Relaxed structures: YPSe4

Hydrostatic pressure was applied to YPSe4. The atoms and the lattice relaxed at each pressure.

YPSe4 (P-1), relaxed in LDA (CP2K):
{"group": "P-1", "cell": {"a": 6.578, "b": 6.725, "c": 6.914, "alpha": 84.52, "beta": 87.37, "gamma": 82.22}, "sites": [["P", "2i", 0.3076, 0.7667, 0.7925], ["Se", "2i", 0.0787, 0.0388, 0.7307], ["Se", "2i", 0.1132, 0.5274, 0.7532], ["Se", "2i", 0.3872, 0.7674, 0.1027], ["Se", "2i", 0.4192, 0.2556, 0.3955], ["Y", "2i", 0.2072, 0.2047, 0.0655]]}

YPSe4 (P-1), at 0.5 GPa, relaxed in HSE06+D3 (VASP):
{"group": "P-1", "cell": {"a": 6.654, "b": 6.83, "c": 7.16, "alpha": 86.24, "beta": 87.89, "gamma": 82.92}, "sites": [["P", "2i", 0.3049, 0.7612, 0.7982], ["Se", "2i", 0.0847, 0.0253, 0.7364], ["Se", "2i", 0.1141, 0.524, 0.7624], ["Se", "2i", 0.3855, 0.7714, 0.0948], ["Se", "2i", 0.4281, 0.2608, 0.3821], ["Y", "2i", 0.2076, 0.206, 0.0641]]}

YPSe4 (P-1), at 0.5 GPa, relaxed in rVV10 (our DFT code):
{"group": "P-1", "cell": {"a": 6.779, "b": 6.921, "c": 6.941, "alpha": 83.89, "beta": 87.78, "gamma": 81.97}, "sites": [["P", "2i", 0.3042, 0.7669, 0.7902], ["Se", "2i", 0.081, 0.0411, 0.7281], ["Se", "2i", 0.1106, 0.5327, 0.7497], ["Se", "2i", 0.3895, 0.7651, 0.1047], ["Se", "2i", 0.4277, 0.259, 0.4003], ["Y", "2i", 0.2092, 0.2021, 0.0697]]}

YPSe4 (P-1), at 0.5 GPa, relaxed in LDA (CP2K):
{"group": "P-1", "cell": {"a": 6.559, "b": 6.7, "c": 6.816, "alpha": 83.91, "beta": 87.57, "gamma": 82.07}, "sites": [["P", "2i", 0.3063, 0.7681, 0.7899], ["Se", "2i", 0.0769, 0.0432, 0.7281], ["Se", "2i", 0.1109, 0.5296, 0.7488], ["Se", "2i", 0.3878, 0.765, 0.105], ["Se", "2i", 0.4208, 0.2555, 0.401], ["Y", "2i", 0.208, 0.2042, 0.0667]]}

YPSe4 (P-1), at 1 GPa, relaxed in HSE06+D3 (VASP):
{"group": "P-1", "cell": {"a": 6.632, "b": 6.796, "c": 7.042, "alpha": 85.67, "beta": 87.9, "gamma": 82.95}, "sites": [["P", "2i", 0.3043, 0.7624, 0.7952], ["Se", "2i", 0.0844, 0.0291, 0.7333], ["Se", "2i", 0.1123, 0.5253, 0.7576], ["Se", "2i", 0.3854, 0.7689, 0.0971], ["Se", "2i", 0.4288, 0.2596, 0.3886], ["Y", "2i", 0.2082, 0.2059, 0.0656]]}

YPSe4 (P-1), at 1 GPa, relaxed in rVV10 (our DFT code):
{"group": "P-1", "cell": {"a": 6.758, "b": 6.867, "c": 6.896, "alpha": 83.36, "beta": 81.85, "gamma": 87.87}, "sites": [["P", "2i", 0.3031, 0.7882, 0.7681], ["Se", "2i", 0.0795, 0.7262, 0.0447], ["Se", "2i", 0.1087, 0.7462, 0.5343], ["Se", "2i", 0.3897, 0.1063, 0.763], ["Se", "2i", 0.4286, 0.4042, 0.2588], ["Y", "2i", 0.2099, 0.0705, 0.2017]]}

YPSe4 (P-1), at 1 GPa, relaxed in r2SCAN+D3(BJ) (our DFT code):
{"group": "P-1", "cell": {"a": 6.633, "b": 6.802, "c": 6.933, "alpha": 84.58, "beta": 87.97, "gamma": 83.0}, "sites": [["P", "2i", 0.3031, 0.765, 0.7918], ["Se", "2i", 0.084, 0.0356, 0.7299], ["Se", "2i", 0.1089, 0.5291, 0.7515], ["Se", "2i", 0.3863, 0.7647, 0.1006], ["Se", "2i", 0.4305, 0.2572, 0.3962], ["Y", "2i", 0.2087, 0.2053, 0.0672]]}

YPSe4 (P-1), at 1 GPa, relaxed in LDA (CP2K):
{"group": "P-1", "cell": {"a": 6.55, "b": 6.685, "c": 6.72, "alpha": 83.22, "beta": 87.7, "gamma": 81.83}, "sites": [["P", "2i", 0.305, 0.7697, 0.7877], ["Se", "2i", 0.0753, 0.0476, 0.7256], ["Se", "2i", 0.1091, 0.5323, 0.7448], ["Se", "2i", 0.3887, 0.7627, 0.1076], ["Se", "2i", 0.4224, 0.2555, 0.4059], ["Y", "2i", 0.2089, 0.2033, 0.0681]]}

YPSe4 (P-1), at 1.5 GPa, relaxed in HSE06+D3 (VASP):
{"group": "P-1", "cell": {"a": 6.613, "b": 6.767, "c": 6.946, "alpha": 85.18, "beta": 87.91, "gamma": 82.92}, "sites": [["P", "2i", 0.3038, 0.7635, 0.7928], ["Se", "2i", 0.084, 0.0324, 0.7309], ["Se", "2i", 0.1109, 0.5266, 0.7537], ["Se", "2i", 0.3855, 0.7667, 0.0991], ["Se", "2i", 0.4292, 0.259, 0.3939], ["Y", "2i", 0.2087, 0.2058, 0.0669]]}

YPSe4 (P-1), at 1.5 GPa, relaxed in rVV10 (our DFT code):
{"group": "P-1", "cell": {"a": 6.741, "b": 6.803, "c": 6.874, "alpha": 82.89, "beta": 81.69, "gamma": 87.93}, "sites": [["P", "2i", 0.3022, 0.7864, 0.769], ["Se", "2i", 0.0783, 0.7245, 0.048], ["Se", "2i", 0.1074, 0.7433, 0.5357], ["Se", "2i", 0.39, 0.1078, 0.7613], ["Se", "2i", 0.4292, 0.4075, 0.2589], ["Y", "2i", 0.2105, 0.0714, 0.2011]]}

YPSe4 (P-1), at 1.5 GPa, relaxed in r2SCAN+D3(BJ) (our DFT code):
{"group": "P-1", "cell": {"a": 6.615, "b": 6.778, "c": 6.861, "alpha": 84.1, "beta": 88.04, "gamma": 82.88}, "sites": [["P", "2i", 0.3024, 0.766, 0.7898], ["Se", "2i", 0.083, 0.0388, 0.728], ["Se", "2i", 0.1075, 0.5306, 0.7482], ["Se", "2i", 0.3864, 0.7628, 0.1021], ["Se", "2i", 0.431, 0.2571, 0.4], ["Y", "2i", 0.2092, 0.205, 0.0682]]}

YPSe4 (P-1), at 1.5 GPa, relaxed in LDA (CP2K):
{"group": "P-1", "cell": {"a": 6.536, "b": 6.653, "c": 6.666, "alpha": 82.77, "beta": 81.66, "gamma": 87.81}, "sites": [["P", "2i", 0.3039, 0.7858, 0.7707], ["Se", "2i", 0.0738, 0.7238, 0.0508], ["Se", "2i", 0.1076, 0.7417, 0.5338], ["Se", "2i", 0.3891, 0.1092, 0.761], ["Se", "2i", 0.4234, 0.4095, 0.2558], ["Y", "2i", 0.2096, 0.069, 0.2029]]}
